In2AsPS6 (Pmmm)

In2AsPS6 was derived from TlPS3 (Immm) by replacing Tl by In, then replacing 50% of the P by As in an ordered pattern, then rearranging the As and P atoms into a pattern of space group Pmmm.

The geometry is from HSE06 (VASP, 450 eV cutoff) under symmetry constraints. Values from r2SCAN (VASP) follow a separate relaxation.

Computing times, on virtual CPUs of a shared AMD EPYC server
Method | k-points | One run
HSE06 (VASP) | 2×2×2 | not given
r2SCAN (VASP) | 3×3×2 | not given
SCAN (GPAW) | 3×3×2 | 15 min on 8 CPUs
N12-SX (VASP) | 2×2×1 | not given
One run is the wall time to compute the 20-atom cell from scratch, at fixed geometry with those k-points, plus any analysis of its bands, orbitals and charges, which differs between methods. Semilocal runs correct the energies, forces and stresses of HSE06 (VASP) for a coarse k-mesh, and a single run's time leaves them out.

The formation energy's elemental references include orthorhombic P and the S8 molecule. The HSE06 k-mesh is coarse, which can put its gap about 0.05 eV off.

The crystal is orthorhombic (Pmmm). Its primitive cell in fractional coordinates:
a, b, c = 7.19, 8.138, 9.152 Å; α, β, γ = 90°, 90°, 90°
As 0 0 0.3317
As 0 0 0.6701
P 0.5 0.5 0.8399
P 0.5 0.5 0.1619
S 0 0.7993 0.5009
S 0.5 0.312 0.0009
S 0.5 0.688 0.0009
S 0 0.2007 0.5009
S 0.7559 0 0.2075
S 0.2701 0.5 0.7225
S 0.7299 0.5 0.2794
S 0.2441 0 0.7943
S 0.2441 0 0.2075
S 0.7299 0.5 0.7225
S 0.2701 0.5 0.2794
S 0.7559 0 0.7943
In 0 0.7508 0.0009
In 0.5 0.2562 0.5009
In 0 0.2492 0.0009
In 0.5 0.7438 0.5009

At 0 K, PBEsol in the program VASP finds a vibration that is very soft or unstable.

Property | Method and value
Band gap (eV) | HSE06 gives 1.93, r2SCAN gives 1.18
Formation energy (eV/atom) | HSE06 gives −0.179, r2SCAN gives −0.229
Volume per atom (Å³) | HSE06 gives 26.78, r2SCAN gives 25.46
Harmonic-mean electron mass (m_e) | r2SCAN gives 0.684

In HSE06 the gap is indirect; the valence edge is mainly S p and In s; the conduction edge is mainly S p and As s. PBEsol in the program VASP disagrees on the volume per atom, giving 23.22 Å³. The machine-learned potential PET-OMAD-S disagrees on the volume per atom, giving 23.30 Å³.